Relaxed structures from a DFT study of interstitial Ta in HfZrO4 (Cmmm)

They can include metastable forms and reference structures, such as a clean host or a free molecule. Learned potentials proposed many of the starting structures, and made any amorphous part.

A periodic cell (Hf24O96TaZr24, charge +5), relaxed in r2SCAN:
145
Lattice="-13.71 0 0 -6.855 -6.8707 9.7154 -6.855 6.8707 9.7154" pbc="T T T"
Zr -10.251 -0.015 1.582
Zr -3.48 -0.018 1.609
O -15.81 -0.028 3.209
Hf -13.753 -0.006 3.237
O -11.661 0.039 3.192
Hf -6.902 0.026 3.2
O -8.988 0.024 3.302
O -4.81 0.057 3.267
O -6.831 -1.38 4.738
O -10.341 -2.161 4.831
O -3.426 -2.099 4.837
O -13.67 -1.32 4.849
Zr -10.467 -0.175 4.785
Zr -17.087 0.013 4.824
O -13.732 1.324 4.861
O -17.106 2.116 4.86
O -7.057 1.292 5.076
O -10.084 2.135 5.122
Hf -10.284 -3.457 6.477
Hf -17.136 -3.396 6.477
O -15.055 -3.404 6.477
O -12.351 -3.449 6.477
O -8.205 -3.385 6.477
O -5.541 -3.263 6.477
Hf -6.607 -0.476 6.476
O -8.96 -0.248 6.477
O -15.792 -0.013 6.477
Hf -13.748 -0.01 6.477
O -11.649 0.011 6.476
O -4.723 -0.034 6.477
Hf -8.503 1.683 6.477
Hf -17.104 3.446 6.477
O -15.042 3.449 6.477
O -5.495 3.42 6.477
O -12.35 3.452 6.477
Ta -10.513 3.743 6.477
O -8.207 3.655 6.477
O -10.082 2.135 7.832
O -7.056 1.293 7.878
O -13.709 -5.557 8.084
O -6.871 -5.556 8.085
O -10.262 -4.758 8.087
O -17.161 -4.747 8.074
Zr -6.875 -3.503 8.119
Zr -13.701 -3.447 8.083
O -10.34 -2.162 8.123
O -17.136 -2.099 8.117
O -13.669 -1.32 8.104
Zr -17.088 0.013 8.131
O -13.732 1.324 8.092
O -17.107 2.117 8.094
O -10.327 4.748 8.074
O -17.181 4.751 8.106
O -13.705 5.527 8.101
O -6.805 5.585 8.12
O -6.832 -1.379 8.215
Zr -10.467 -0.176 8.168
Zr -13.788 3.424 8.152
Zr -6.672 3.601 8.176
O -8.167 3.424 9.648
O -18.488 -6.844 9.731
O -19.207 -3.476 9.715
O -12.366 -3.465 9.729
O -8.195 -3.458 9.736
Hf -17.135 -3.445 9.682
O -15.06 -3.431 9.696
O -15.81 -0.029 9.745
Hf -13.752 -0.006 9.716
O -8.988 0.025 9.652
O -18.52 0.056 9.687
Hf -17.107 3.432 9.715
O -12.322 3.384 9.67
O -15.043 3.455 9.744
O -8.952 6.856 9.715
Hf -20.572 -6.828 9.767
Hf -10.283 -3.484 9.771
O -11.661 0.039 9.761
Hf -6.903 0.026 9.754
O -19.192 3.39 9.766
Hf -10.238 3.394 9.773
O -13.758 -5.544 11.326
O -17.091 -4.766 11.344
Zr -20.507 -3.423 11.318
Zr -13.748 -3.435 11.291
O -10.276 -2.122 11.327
O -20.572 -1.301 11.309
O -13.719 -1.322 11.342
Zr -17.19 -0.017 11.345
O -20.614 1.327 11.344
O -13.731 1.339 11.315
O -17.127 2.087 11.318
O -10.236 2.104 11.326
O -17.131 4.749 11.342
O -10.284 4.723 11.295
O -20.574 5.548 11.326
O -20.586 -5.531 11.354
O -10.272 -4.784 11.352
O -17.14 -2.148 11.374
Zr -10.252 -0.015 11.372
Zr -20.604 3.435 11.379
Zr -13.652 3.448 11.35
O -13.718 5.57 11.361
Hf -17.092 -3.477 12.897
O -12.337 -3.481 12.904
O -21.898 -3.415 12.925
Hf -13.717 0.043 12.901
O -11.633 0.026 12.938
O -19.221 3.405 12.94
Hf -17.138 3.387 12.898
O -15.05 3.413 12.933
O -19.178 -3.485 12.999
O -15.021 -3.447 13.021
Hf -10.252 -3.439 12.954
O -22.652 -0.011 12.974
Hf -20.574 0.003 12.98
O -18.494 0.002 12.969
O -15.807 -0.014 12.955
O -21.915 3.44 12.973
O -12.352 3.394 12.954
Hf -10.279 3.425 12.988
Zr -20.643 -3.447 14.517
Zr -13.527 -3.269 14.494
O -13.66 -1.285 14.549
Zr -13.73 3.367 14.55
O -17.182 -2.123 14.595
O -10.327 -2.12 14.563
O -20.561 -1.344 14.568
Zr -10.303 0.011 14.585
Zr -17.134 0.078 14.566
O -20.564 1.313 14.586
O -13.726 1.314 14.584
O -17.117 2.113 14.582
O -10.306 2.124 14.596
Zr -20.555 3.424 14.586
O -18.475 -0.062 16.192
O -22.66 -0.028 16.192
Hf -20.579 -0.022 16.192
O -15.794 -0.035 16.192
Hf -13.718 0.02 16.192
O -11.648 0.003 16.192
Zr -24.013 0.011 17.799
Zr -17.135 0.078 17.818
O -22.652 -0.011 19.41
Hf -20.575 0.003 19.405
O -18.493 0.002 19.416

A periodic cell (Hf24O96TaZr24, charge -2, atomic moments summing to 0.8 μB), relaxed in r2SCAN:
145
Lattice="-13.71 0 0 -6.855 -6.8707 9.7154 -6.855 6.8707 9.7154" pbc="T T T"
O -11.648 -0.002 0.023
Zr -10.275 -0.017 1.615
Zr -3.427 -0.013 1.565
O -8.931 -0.078 3.23
O -15.799 -0.018 3.233
Hf -13.723 0.028 3.239
O -11.63 -0.031 3.235
Hf -6.849 -0.008 3.237
O -4.777 -0.028 3.233
O -10.165 1.991 4.729
Zr -13.707 -3.327 4.842
Zr -10.286 -0.107 4.841
Zr -3.428 -0.003 4.844
O -13.726 1.333 4.812
O -6.836 1.323 4.843
O -3.447 2.101 4.834
O -10.279 -2.164 4.887
O -17.13 -2.119 4.877
O -13.714 -1.27 4.887
O -6.863 -1.317 4.877
Zr -13.637 3.504 4.957
Hf -10.279 -3.578 6.477
Hf -17.146 -3.458 6.477
O -15.057 -3.485 6.478
O -12.377 -3.451 6.477
O -8.2 -3.461 6.477
O -5.508 -3.441 6.477
O -15.793 0.027 6.477
O -11.616 0.017 6.477
O -8.936 0.05 6.477
Hf -6.847 0.022 6.478
O -4.775 0.005 6.477
Hf -13.714 0.144 6.477
O -12.189 2.973 6.478
Hf -10.106 3.034 6.477
O -15.098 3.315 6.477
Hf -17.101 3.404 6.477
O -8.109 3.359 6.477
O -5.478 3.419 6.477
Zr -13.637 3.503 7.997
O -10.36 4.607 7.959
O -6.836 -5.536 8.12
O -17.157 -4.757 8.112
O -10.267 -4.768 8.142
Zr -6.855 -3.432 8.111
Zr -13.706 -3.327 8.113
O -10.279 -2.164 8.068
O -17.13 -2.118 8.077
O -13.714 -1.271 8.068
O -6.863 -1.317 8.077
Zr -10.286 -0.108 8.112
Zr -17.137 -0.002 8.111
O -13.726 1.333 8.143
O -6.836 1.323 8.112
O -17.157 2.101 8.12
Zr -6.78 3.448 8.107
O -17.156 4.757 8.08
O -6.837 5.55 8.081
O -13.828 -5.426 8.226
O -10.165 1.99 8.224
Hf -13.72 -6.867 9.718
Hf -10.27 -3.463 9.716
O -19.216 -3.407 9.722
Hf -17.144 -3.427 9.717
O -15.062 -3.356 9.725
O -12.363 -3.404 9.72
O -8.193 -3.417 9.721
O -8.931 -0.078 9.725
Hf -20.559 -0.007 9.717
O -18.486 -0.028 9.721
O -15.799 -0.017 9.722
Hf -13.723 0.027 9.716
O -11.63 -0.032 9.718
O -19.199 3.437 9.738
Hf -17.093 3.442 9.717
Hf -10.272 3.429 9.718
O -15.056 3.524 9.714
O -12.32 3.465 9.744
O -8.181 3.487 9.695
O -15.812 6.818 9.695
O -11.673 6.845 9.744
O -8.937 6.785 9.714
Hf -6.9 6.866 9.717
O -20.589 -5.537 11.332
O -13.74 -5.538 11.339
O -17.108 -4.767 11.331
O -10.258 -4.769 11.339
Zr -13.718 -3.417 11.339
O -17.127 -2.123 11.336
O -10.291 -2.121 11.333
O -20.576 -1.311 11.336
O -13.702 -1.315 11.333
Zr -10.275 -0.019 11.339
O -20.595 1.333 11.331
O -13.733 1.334 11.339
O -17.114 2.103 11.331
O -10.252 2.102 11.339
Zr -13.71 3.448 11.28
Zr -20.572 3.455 11.331
O -10.272 4.747 11.334
O -17.146 4.751 11.337
O -20.557 5.557 11.337
O -13.72 5.559 11.334
Zr -20.565 -3.422 11.39
Zr -17.138 -0.012 11.39
O -19.175 -3.409 12.925
O -12.345 -3.433 12.931
O -18.528 -0.028 12.926
O -11.648 -0.001 12.931
O -21.917 3.514 12.944
O -15.049 3.453 12.948
O -12.361 3.464 12.949
Hf -17.128 -3.439 12.952
O -15.036 -3.382 12.975
Hf -10.238 -3.43 12.953
O -21.911 -3.349 12.956
O -22.667 -0.051 12.975
O -15.792 -0.087 12.956
Hf -20.576 0.007 12.952
Hf -13.755 -0.006 12.953
Hf -17.125 3.409 12.954
Hf -10.289 3.444 12.953
O -19.218 3.467 12.952
O -20.683 1.446 14.445
O -13.691 1.335 14.55
O -17.121 2.103 14.527
Zr -13.635 -3.423 14.561
O -10.3 -2.114 14.589
O -13.692 -1.321 14.589
Zr -10.358 -0.012 14.562
O -10.301 2.113 14.558
Zr -13.71 3.438 14.559
O -17.213 -2.264 14.712
O -20.488 -1.17 14.711
Zr -17.211 -0.067 14.673
Ta -18.851 -1.717 16.193
Hf -13.747 0.031 16.193
O -11.66 0.017 16.192
O -22.739 0.078 16.193
O -15.75 0.121 16.193
Hf -20.742 0.402 16.193
O -18.659 0.463 16.192
O -20.489 -1.171 17.673
Zr -17.21 -0.068 17.712
Zr -24.068 -0.012 17.823

A periodic cell (Hf24O96TaZr24, atomic moments summing to 0.8 μB), relaxed in r2SCAN:
145
Lattice="-13.71 0 0 -6.855 -6.8707 9.7154 -6.855 6.8707 9.7154" pbc="T T T"
O -11.648 0.005 0.016
Hf -6.867 -0.001 0.013
O -4.796 -0.006 0.011
Zr -10.274 -0.008 1.616
Zr -3.427 -0.007 1.606
O -8.932 -0.067 3.228
O -15.797 -0.024 3.231
Hf -13.719 0.011 3.226
O -11.631 -0.027 3.229
Hf -6.853 -0.009 3.242
O -4.775 -0.011 3.238
O -10.19 2.013 4.74
Zr -13.704 -3.339 4.84
Zr -10.287 -0.096 4.84
O -13.751 1.326 4.813
O -6.845 1.326 4.839
Zr -6.857 -3.431 4.852
O -10.29 -2.157 4.883
O -17.131 -2.118 4.874
O -13.703 -1.278 4.883
O -6.861 -1.318 4.874
Zr -3.426 -0.004 4.853
O -17.121 2.11 4.85
Zr -13.66 3.447 4.885
Hf -17.139 -3.458 6.477
O -15.048 -3.486 6.477
O -12.374 -3.469 6.477
Hf -10.279 -3.543 6.477
O -8.202 -3.449 6.477
O -5.51 -3.449 6.477
O -15.79 0.014 6.477
O -11.618 0.034 6.476
Hf -6.854 0.022 6.477
O -4.772 0.013 6.477
Hf -13.714 0.108 6.477
O -8.944 0.05 6.477
O -12.267 2.99 6.476
Hf -10.13 3.046 6.477
Hf -17.098 3.42 6.477
O -15.04 3.438 6.477
O -8.134 3.371 6.477
O -5.473 3.429 6.477
O -10.412 4.646 7.956
O -6.871 -5.546 8.104
O -17.147 -4.761 8.115
O -10.241 -4.761 8.141
Zr -6.856 -3.431 8.101
Zr -13.704 -3.339 8.114
O -10.29 -2.157 8.071
O -17.131 -2.118 8.079
O -13.702 -1.279 8.071
O -6.861 -1.317 8.08
Zr -10.288 -0.096 8.114
Zr -17.136 -0.004 8.102
O -13.75 1.326 8.142
O -6.845 1.326 8.115
O -17.121 2.111 8.104
Zr -13.659 3.447 8.069
Zr -6.79 3.443 8.108
O -17.151 4.76 8.084
O -6.842 5.547 8.085
O -13.802 -5.448 8.214
O -10.192 2.012 8.213
O -19.217 -3.424 9.716
Hf -17.139 -3.426 9.711
O -15.06 -3.368 9.726
O -12.361 -3.409 9.725
Hf -10.272 -3.447 9.728
O -8.195 -3.412 9.723
O -8.932 -0.067 9.726
O -18.485 -0.011 9.716
O -15.797 -0.023 9.722
Hf -13.719 0.011 9.728
O -11.63 -0.027 9.725
Hf -6.853 -0.009 9.712
O -19.2 3.43 9.732
Hf -17.103 3.441 9.713
O -12.341 3.442 9.727
Hf -10.271 3.436 9.729
O -15.041 3.496 9.709
O -8.192 3.489 9.692
O -15.801 6.816 9.692
O -8.951 6.811 9.71
Hf -6.889 6.867 9.714
O -20.586 -5.543 11.329
O -13.735 -5.548 11.33
O -17.112 -4.758 11.339
O -10.26 -4.763 11.341
Zr -20.564 -3.428 11.348
Zr -13.718 -3.427 11.337
O -17.145 -2.116 11.339
O -10.284 -2.115 11.342
O -20.558 -1.318 11.339
O -13.708 -1.321 11.342
Zr -17.137 -0.006 11.348
Zr -10.274 -0.008 11.337
O -20.591 1.323 11.339
O -13.732 1.328 11.341
O -17.115 2.108 11.328
O -10.257 2.112 11.33
Zr -20.573 3.444 11.332
Zr -13.71 3.442 11.321
O -17.139 4.757 11.327
O -10.289 4.754 11.331
O -20.562 5.55 11.327
O -13.703 5.552 11.331
O -19.196 -3.429 12.943
Hf -17.126 -3.434 12.94
O -12.345 -3.441 12.938
Hf -20.576 0 12.941
O -18.506 -0.006 12.942
O -11.648 0.006 12.938
Hf -17.128 3.425 12.941
O -21.915 3.503 12.943
O -19.217 3.462 12.944
O -15.051 3.459 12.946
O -21.896 -3.376 12.959
O -15.046 -3.38 12.977
Hf -10.248 -3.431 12.956
O -22.655 -0.054 12.978
O -15.806 -0.06 12.96
Hf -13.745 -0.005 12.956
O -12.362 3.446 12.953
Hf -10.285 3.444 12.958
O -20.656 1.423 14.456
O -17.097 2.11 14.528
Zr -13.646 -3.428 14.561
O -10.296 -2.111 14.585
O -13.697 -1.324 14.585
Zr -17.188 -0.011 14.6
Zr -10.348 -0.007 14.561
O -13.726 1.325 14.566
O -10.292 2.11 14.554
O -17.267 -2.224 14.714
O -20.435 -1.211 14.714
Ta -18.851 -1.718 16.192
O -15.808 -0.003 16.192
Hf -13.75 0.015 16.192
O -11.664 0.007 16.192
O -22.713 0.065 16.192
Hf -20.717 0.39 16.193
O -18.58 0.445 16.193
O -20.436 -1.211 17.671
Zr -24.057 -0.007 17.824
Zr -17.187 -0.011 17.785

A periodic cell (Hf24O96TaZr24, charge +2, atomic moments summing to 0.8 μB), relaxed in r2SCAN:
145
Lattice="-13.71 0 0 -6.855 -6.8707 9.7154 -6.855 6.8707 9.7154" pbc="T T T"
Hf -13.667 0.003 0.017
O -2.036 0.039 0.11
Zr -10.33 -0.004 1.648
Zr -3.473 -0.033 1.641
O -15.816 0.006 3.212
Hf -13.723 0.024 3.239
O -8.948 -0.007 3.232
O -4.788 -0.037 3.245
O -11.644 -0.01 3.263
Hf -6.871 -0.007 3.26
O -10.3 2.089 4.831
O -3.47 2.103 4.85
Zr -13.71 -3.401 4.863
Zr -6.846 -3.43 4.871
O -17.126 -2.115 4.867
O -10.258 -2.132 4.854
O -13.733 -1.303 4.854
O -6.867 -1.321 4.867
Zr -10.282 -0.035 4.863
Zr -3.437 -0.006 4.87
O -6.831 1.324 4.85
O -13.663 1.354 4.876
Hf -10.179 3.333 6.432
O -15.101 3.397 6.367
O -8.161 3.366 6.435
O -15.055 -3.453 6.476
Hf -17.14 -3.447 6.483
O -12.364 -3.418 6.479
Hf -10.286 -3.434 6.469
O -8.203 -3.441 6.466
O -5.511 -3.436 6.488
O -15.79 0.007 6.466
Hf -13.707 -0.001 6.469
O -11.629 -0.016 6.479
O -8.937 0.018 6.476
Hf -6.852 0.011 6.483
O -4.771 0.001 6.488
Hf -17.18 3.433 6.46
O -5.514 3.459 6.5
O -12.338 3.634 6.63
O -6.905 -5.556 8.096
O -13.689 -5.528 8.096
O -17.142 -4.766 8.097
O -10.258 -4.755 8.096
Zr -13.711 -3.407 8.096
Zr -6.869 -3.428 8.096
O -17.123 -2.117 8.096
O -10.278 -2.123 8.096
O -13.714 -1.312 8.096
O -6.869 -1.317 8.096
Zr -17.123 -0.007 8.096
Zr -10.281 -0.028 8.096
O -13.734 1.32 8.096
O -6.85 1.331 8.096
O -17.088 2.121 8.096
O -10.304 2.093 8.096
Zr -14.042 3.355 8.097
Zr -6.873 3.44 8.097
O -9.943 4.704 8.097
O -17.067 4.75 8.096
Ta -11.996 5.153 8.096
O -14.049 5.602 8.095
O -6.925 5.556 8.096
O -12.339 3.633 9.563
O -11.654 6.672 9.563
O -15.055 -3.453 9.716
O -19.221 -3.436 9.705
Hf -17.14 -3.446 9.709
O -12.364 -3.419 9.714
Hf -10.285 -3.434 9.723
O -8.203 -3.442 9.726
O -18.481 0.002 9.705
O -15.789 0.007 9.726
Hf -13.706 -0.001 9.723
O -11.628 -0.017 9.713
O -8.937 0.019 9.716
Hf -6.852 0.012 9.71
Hf -17.18 3.433 9.732
O -19.224 3.459 9.693
O -18.478 6.848 9.693
O -15.831 -6.801 9.758
Hf -13.813 -6.769 9.76
Hf -10.18 3.333 9.76
O -15.101 3.398 9.826
O -8.161 3.364 9.758
O -20.522 -5.538 11.342
O -17.162 -4.759 11.342
O -10.33 -4.789 11.316
Zr -20.556 -3.429 11.322
Zr -13.711 -3.401 11.329
O -17.125 -2.114 11.325
O -10.259 -2.132 11.338
O -20.577 -1.32 11.325
O -13.734 -1.303 11.338
Zr -17.146 -0.005 11.322
Zr -10.282 -0.034 11.33
O -20.54 1.324 11.343
O -13.661 1.353 11.316
O -17.179 2.103 11.342
O -10.276 4.733 11.31
O -17.162 4.752 11.349
O -20.541 5.555 11.348
O -13.715 5.573 11.31
O -13.692 -5.525 11.36
O -10.302 2.089 11.361
Zr -20.517 3.44 11.364
Zr -13.663 3.467 11.357
O -19.204 -3.398 12.947
Hf -17.121 -3.427 12.931
O -12.348 -3.424 12.929
Hf -20.581 -0.007 12.932
O -18.497 -0.037 12.946
O -11.644 -0.01 12.929
O -21.9 3.442 12.948
O -15.031 3.429 12.928
Hf -10.27 -3.46 12.953
O -21.886 -3.441 12.98
O -15.045 -3.428 12.96
O -22.657 -0.006 12.96
O -15.816 0.007 12.98
Hf -13.723 0.024 12.953
O -19.203 3.445 12.979
Hf -17.124 3.411 12.954
Hf -10.266 3.442 12.976
O -12.35 3.473 12.962
Zr -13.662 -3.432 14.545
Zr -10.33 -0.004 14.545
O -20.546 1.347 14.547
Zr -20.519 -3.403 14.551
O -17.132 -2.137 14.598
O -10.306 -2.119 14.559
O -20.572 -1.298 14.598
O -13.685 -1.316 14.559
Zr -17.184 -0.032 14.551
O -13.668 1.333 14.566
O -17.186 2.082 14.592
O -10.307 2.112 14.566
O -15.746 0.037 16.082
Hf -20.667 0.102 16.148
Hf -13.667 0.003 16.176
O -11.623 -0.023 16.215
O -22.686 0.072 16.15
O -18.507 -0.197 16.344
Zr -23.974 -0.004 17.811
Zr -16.805 0.08 17.811

A periodic cell (Hf24O96TaZr24, charge +4, atomic moments summing to 0.8 μB), relaxed in r2SCAN:
145
Lattice="-13.71 0 0 -6.855 -6.8707 9.7154 -6.855 6.8707 9.7154" pbc="T T T"
Hf -13.665 -0.008 0.019
O -2.052 0.016 0.101
Zr -3.463 -0.059 1.669
Zr -10.333 -0.009 1.657
O -15.819 0.002 3.212
Hf -13.718 0.048 3.233
O -8.945 -0.007 3.23
O -4.784 -0.05 3.249
O -11.644 -0.014 3.26
Hf -6.868 -0.012 3.281
O -10.26 -2.142 4.841
O -13.732 -1.294 4.841
O -10.32 2.072 4.811
Zr -13.715 -3.377 4.859
Zr -6.845 -3.429 4.887
O -17.125 -2.117 4.876
O -6.868 -1.319 4.876
Zr -10.277 -0.059 4.859
Zr -17.147 -0.007 4.888
O -6.831 1.33 4.855
O -13.655 1.37 4.886
O -3.459 2.1 4.859
Hf -10.296 -3.416 6.45
Hf -13.696 -0.02 6.45
Hf -10.144 3.257 6.395
O -15.085 3.419 6.376
O -8.165 3.388 6.45
Hf -17.143 -3.451 6.489
O -15.054 -3.468 6.47
O -12.369 -3.411 6.478
O -8.213 -3.442 6.465
O -5.516 -3.444 6.497
O -15.779 0.007 6.466
O -11.623 -0.024 6.478
O -8.939 0.033 6.47
Hf -6.849 0.015 6.489
O -4.767 0.008 6.497
Hf -17.182 3.443 6.457
O -5.508 3.458 6.495
O -12.317 3.693 6.675
O -6.967 -5.567 8.096
O -13.699 -5.523 8.096
O -17.142 -4.774 8.096
O -10.281 -4.744 8.096
Zr -13.72 -3.39 8.096
Zr -6.883 -3.426 8.096
O -17.112 -2.12 8.096
O -10.274 -2.127 8.096
O -13.719 -1.308 8.096
O -6.88 -1.316 8.096
Zr -17.109 -0.01 8.096
Zr -10.272 -0.046 8.096
O -13.711 1.308 8.096
O -6.85 1.338 8.096
O -17.025 2.131 8.096
O -10.293 2.087 8.096
Zr -14.093 3.252 8.096
Zr -6.842 3.438 8.096
O -10.07 4.713 8.097
O -17.07 4.754 8.096
Ta -11.996 5.152 8.096
O -13.922 5.593 8.096
O -6.922 5.552 8.096
O -12.317 3.693 9.517
O -11.675 6.612 9.517
O -15.827 -6.823 9.743
Hf -17.143 -3.451 9.703
O -15.054 -3.468 9.722
O -19.226 -3.444 9.695
O -12.369 -3.411 9.714
Hf -10.296 -3.416 9.742
O -8.213 -3.443 9.727
O -18.477 0.008 9.695
O -15.779 0.007 9.727
Hf -13.696 -0.02 9.742
O -11.623 -0.025 9.714
O -8.939 0.033 9.722
Hf -6.849 0.015 9.703
Hf -17.182 3.443 9.735
O -8.165 3.387 9.742
O -19.218 3.458 9.698
O -18.484 6.848 9.698
Hf -13.847 -6.693 9.797
Hf -10.145 3.258 9.797
O -15.085 3.419 9.816
O -20.533 -5.536 11.333
O -17.162 -4.766 11.338
O -10.337 -4.806 11.306
Zr -20.555 -3.429 11.305
Zr -13.715 -3.377 11.333
O -17.124 -2.116 11.316
O -20.578 -1.319 11.316
Zr -10.277 -0.059 11.333
Zr -17.147 -0.007 11.305
O -20.541 1.33 11.338
O -13.654 1.37 11.306
O -17.169 2.1 11.333
O -10.28 4.709 11.298
O -13.713 5.596 11.298
O -13.672 -5.508 11.381
O -10.26 -2.142 11.351
O -13.732 -1.294 11.351
O -10.319 2.072 11.381
Zr -20.515 3.444 11.373
Zr -13.674 3.493 11.384
O -17.155 4.746 11.354
O -20.548 5.56 11.353
O -19.208 -3.385 12.943
Hf -17.124 -3.423 12.911
O -12.348 -3.421 12.933
Hf -20.579 -0.012 12.911
O -18.494 -0.05 12.943
O -11.644 -0.014 12.933
O -21.903 3.443 12.945
Hf -17.129 3.387 12.948
O -15.029 3.433 12.927
Hf -10.274 -3.484 12.959
O -21.884 -3.437 12.98
O -15.048 -3.428 12.962
O -22.655 -0.008 12.962
O -15.818 0.002 12.98
Hf -13.718 0.048 12.959
O -19.203 3.449 12.975
Hf -10.269 3.447 12.997
O -12.353 3.485 12.965
Zr -20.529 -3.377 14.523
Zr -13.66 -3.427 14.535
Zr -17.173 -0.058 14.523
Zr -10.333 -0.009 14.535
O -20.528 1.363 14.527
O -17.134 -2.161 14.61
O -10.299 -2.125 14.554
O -20.568 -1.275 14.61
O -13.693 -1.311 14.554
O -13.679 1.335 14.575
O -17.193 2.065 14.602
O -10.306 2.105 14.571
O -15.762 0.016 16.092
Hf -20.702 0.177 16.111
O -22.682 0.048 16.165
Hf -13.665 -0.008 16.173
O -11.63 -0.023 16.21
O -18.53 -0.258 16.39
Zr -24.005 -0.003 17.812
Zr -16.754 0.183 17.812

A periodic cell (Hf12O48TaZr12, charge +3), relaxed in r2SCAN:
73
Lattice="6.855 -6.8707 0 -6.855 -6.8707 0 0 0 -9.7154" pbc="T T T"
O -4.833 -6.979 -9.714
O 4.724 -6.843 -9.665
O -1.274 -3.473 -9.666
O 0.056 -12.401 -8.201
Zr 3.225 -6.733 -8.169
O -3.465 -4.794 -8.209
Zr 0.23 -3.589 -8.17
Zr 0.033 -10.28 -8.139
O -3.354 -8.986 -8.105
O -0.055 -8.205 -8.102
Zr -3.44 -6.914 -8.14
O 0.097 -5.606 -8.134
O 3.343 -4.713 -8.133
O 3.67 -8.937 -7.963
O -0.233 -1.388 -7.959
Hf 0.071 -13.454 -6.485
O -1.295 -10.396 -6.492
O 1.364 -10.36 -6.49
Hf -3.342 -10.277 -6.491
Hf -0.068 -6.912 -6.49
O 2.024 -6.941 -6.49
O -4.776 -6.832 -6.491
O -2.115 -6.788 -6.492
O 4.696 -6.62 -6.49
Hf -3.477 -3.739 -6.497
O -1.254 -3.703 -6.493
O 1.421 -3.379 -6.489
Ta -1.706 -1.724 -6.493
O 3.678 -8.931 -5.027
O -0.224 -1.381 -5.024
O -3.354 -8.985 -4.879
O -0.058 -8.203 -4.878
O 0.101 -5.604 -4.85
O 0.053 -12.396 -4.776
Zr 0.027 -10.276 -4.844
Zr -3.44 -6.912 -4.843
Zr 3.22 -6.728 -4.808
O -3.465 -4.79 -4.779
O 3.354 -4.714 -4.849
Zr 0.218 -3.582 -4.811
O 1.424 -10.21 -3.27
O -4.833 -6.976 -3.269
O 4.722 -6.846 -3.316
O -1.278 -3.475 -3.318
Hf -3.345 -10.265 -3.216
O -1.287 -10.328 -3.232
O -2.123 -6.859 -3.232
Hf -0.066 -6.919 -3.217
O 2.037 -6.92 -3.188
Hf 6.792 -6.917 -3.237
Hf -3.35 -3.4 -3.238
O 1.41 -3.4 -3.193
O -0.004 -12.481 -1.633
Zr 0.093 -10.338 -1.634
O -3.366 -8.954 -1.633
O 3.554 -8.964 -1.634
O -0.043 -8.236 -1.636
Zr -3.508 -6.851 -1.632
Zr 3.476 -6.85 -1.632
O -0.03 -5.574 -1.631
O -3.405 -4.709 -1.635
O 3.476 -4.744 -1.635
Zr -0.03 -3.467 -1.64
O -0.107 -1.354 -1.633
Hf -3.342 -10.267 -0.051
Hf -0.065 -6.926 -0.051
O 2.037 -6.92 -0.077
O 1.408 -3.399 -0.08
O -1.285 -10.331 -0.034
O 1.423 -10.21 0
O -2.123 -6.861 -0.035
Hf 6.794 -6.917 -0.027
Hf -3.347 -3.399 -0.028

A periodic cell (Hf12O48TaZr12, charge +1), relaxed in r2SCAN:
73
Lattice="6.855 -6.8707 0 -6.855 -6.8707 0 0 0 -9.7154" pbc="T T T"
Hf -3.375 -10.333 -9.708
O 1.326 -10.287 -9.658
O 2.1 -6.915 -9.659
Hf 6.8 -6.87 -9.707
O -4.739 -7.05 -9.533
O 1.31 -3.283 -9.533
O 0.037 -12.446 -8.074
Zr -0.07 -10.339 -8.073
O -3.009 -9.011 -8.074
O 3.499 -8.989 -8.074
O -0.071 -8.212 -8.074
Zr 3.499 -6.865 -8.074
Zr -3.049 -6.796 -8.073
O -0.104 -5.597 -8.075
O 3.39 -4.756 -8.075
O -3.325 -4.733 -8.073
Zr -0.377 -3.532 -8.072
Ta 1.708 -1.728 -8.074
O -0.43 -1.317 -8.074
O -4.739 -7.047 -6.615
O 1.311 -3.283 -6.617
O 1.326 -10.287 -6.488
O 2.102 -6.914 -6.49
O -1.323 -10.412 -6.402
Hf -3.377 -10.335 -6.44
Hf 3.363 -10.285 -6.432
Hf 0.062 -6.917 -6.433
Hf 6.801 -6.871 -6.439
O 4.745 -6.791 -6.401
O -2.014 -6.829 -6.323
O -1.414 -3.497 -6.322
O 0.057 -12.438 -4.82
Zr 0.034 -10.329 -4.823
O -3.423 -8.994 -4.843
O 3.414 -8.996 -4.814
O 0.008 -8.206 -4.815
Zr -3.477 -6.889 -4.827
Zr 3.389 -6.873 -4.82
O 0.101 -5.546 -4.849
O -3.525 -4.785 -4.85
O 3.363 -4.764 -4.821
Zr 0.048 -3.445 -4.826
O -0.003 -1.339 -4.842
Hf -3.402 -10.311 -3.216
O -1.331 -10.338 -3.215
O 1.369 -10.312 -3.217
O -4.794 -6.925 -3.217
O -2.119 -6.85 -3.215
Hf -0.021 -6.863 -3.216
O 2.055 -6.891 -3.216
O 4.757 -6.865 -3.217
Hf 6.828 -6.89 -3.216
Hf -3.409 -3.469 -3.217
O -1.31 -3.482 -3.218
O 1.366 -3.405 -3.215
O 0.063 -12.438 -1.613
Zr 0.036 -10.329 -1.611
O -3.425 -8.993 -1.59
O 3.418 -8.997 -1.617
O 0.011 -8.207 -1.619
Zr -3.478 -6.887 -1.605
Zr 3.389 -6.874 -1.611
O 0.098 -5.546 -1.583
O -3.531 -4.785 -1.582
O 3.367 -4.763 -1.613
Zr 0.05 -3.443 -1.604
O -0.008 -1.338 -1.591
O -2.015 -6.832 -0.11
O -1.413 -3.501 -0.109
O -1.321 -10.409 -0.029
Hf 3.366 -10.285 0
Hf 0.061 -6.918 -0.001
O 4.746 -6.788 -0.033
